Relaxed structures: BaPdSn3

Films of BaPdSn3 with (100) faces were cut to different thicknesses. Each has the bulk's composition, and bare surfaces. The in-plane lattice was held at the bulk's, and all atoms relaxed.

The (100) surface of BaPdSn3 (I4mm), 4.9 Å film, relaxed in r2SCAN:
10
Lattice="11.2464 0 0 0 4.9259 0 0 0 15.4389" pbc="T T F"
Sn 2.716 0 6.102
Ba 5.673 2.463 6.379
Sn 8.483 0 6.535
Sn 0.975 2.463 6.508
Pd 9.569 2.463 7.006
Pd 3.946 0 8.433
Sn 6.599 0 8.931
Sn 2.86 2.463 8.904
Ba 0.049 0 9.06
Sn 8.339 2.463 9.337

The (100) surface of BaPdSn3 (I4mm), 4.9 Å film, relaxed in PBEsol:
10
Lattice="11.1154 0 0 0 4.878 0 0 0 15.4389" pbc="T T F"
Sn 2.69 0 6.083
Ba 5.617 2.439 6.423
Sn 0.947 2.439 6.48
Sn 8.387 0 6.566
Pd 9.455 2.439 7.023
Pd 3.897 0 8.416
Sn 2.829 2.439 8.873
Ba 0.06 0 9.016
Sn 6.505 0 8.959
Sn 8.248 2.439 9.356

The (100) surface of BaPdSn3 (I4mm), 7.3 Å film, relaxed in r2SCAN:
15
Lattice="11.2464 0 0 0 4.9259 0 0 0 17.8778" pbc="T T F"
Sn 2.845 0 6.38
Sn 8.546 0 6.45
Sn 1.056 2.463 6.393
Ba 5.557 2.463 6.498
Pd 9.646 2.463 6.744
Pd 3.844 0 8.939
Sn 6.531 0 8.939
Ba 11.235 0 8.939
Sn 2.692 2.463 8.939
Sn 8.27 2.463 8.939
Pd 9.646 2.463 11.134
Sn 8.546 0 11.428
Ba 5.557 2.463 11.38
Sn 2.845 0 11.498
Sn 1.056 2.463 11.485

The (100) surface of BaPdSn3 (I4mm), 7.3 Å film, relaxed in PBEsol:
15
Lattice="11.1154 0 0 0 4.878 0 0 0 17.8778" pbc="T T F"
Sn 2.819 0 6.41
Sn 8.435 0 6.428
Sn 1.023 2.439 6.411
Ba 5.496 2.439 6.55
Pd 9.514 2.439 6.702
Pd 3.816 0 8.939
Sn 6.476 0 8.939
Ba 11.105 0 8.939
Sn 2.656 2.439 8.939
Sn 8.224 2.439 8.939
Pd 9.514 2.439 11.176
Ba 5.496 2.439 11.328
Sn 8.435 0 11.45
Sn 2.819 0 11.468
Sn 1.023 2.439 11.467

The (100) surface of BaPdSn3 (I4mm), 9.8 Å film, relaxed in r2SCAN:
20
Lattice="11.2464 0 0 0 4.9259 0 0 0 20.3167" pbc="T T F"
Sn 2.866 0 6.344
Sn 1.05 2.463 6.388
Sn 8.488 0 6.453
Ba 5.61 2.463 6.454
Pd 9.649 2.463 6.736
Pd 3.879 0 8.891
Sn 6.57 0 8.862
Ba 11.22 0 8.935
Sn 2.744 2.463 8.86
Sn 8.379 2.463 8.981
Sn 2.755 0 11.335
Ba 5.597 2.463 11.382
Pd 9.502 2.463 11.426
Sn 8.367 0 11.457
Sn 0.947 2.463 11.455
Pd 4.026 0 13.581
Sn 6.673 0 13.928
Ba 11.233 0 13.862
Sn 2.864 2.463 13.864
Sn 8.489 2.463 13.972

The (100) surface of BaPdSn3 (I4mm), 9.8 Å film, relaxed in PBEsol:
20
Lattice="11.1154 0 0 0 4.878 0 0 0 20.3167" pbc="T T F"
Sn 2.84 0 6.377
Sn 1.025 2.439 6.409
Sn 8.388 0 6.478
Ba 5.552 2.439 6.527
Pd 9.528 2.439 6.741
Pd 3.837 0 8.901
Sn 6.488 0 8.887
Ba 11.096 0 8.943
Sn 2.708 2.439 8.871
Sn 8.29 2.439 8.994
Sn 2.732 0 11.323
Sn 8.266 0 11.445
Sn 0.93 2.439 11.43
Ba 5.538 2.439 11.374
Pd 9.395 2.439 11.416
Pd 3.971 0 13.575
Ba 11.11 0 13.79
Sn 2.83 2.439 13.839
Sn 6.582 0 13.908
Sn 8.398 2.439 13.939
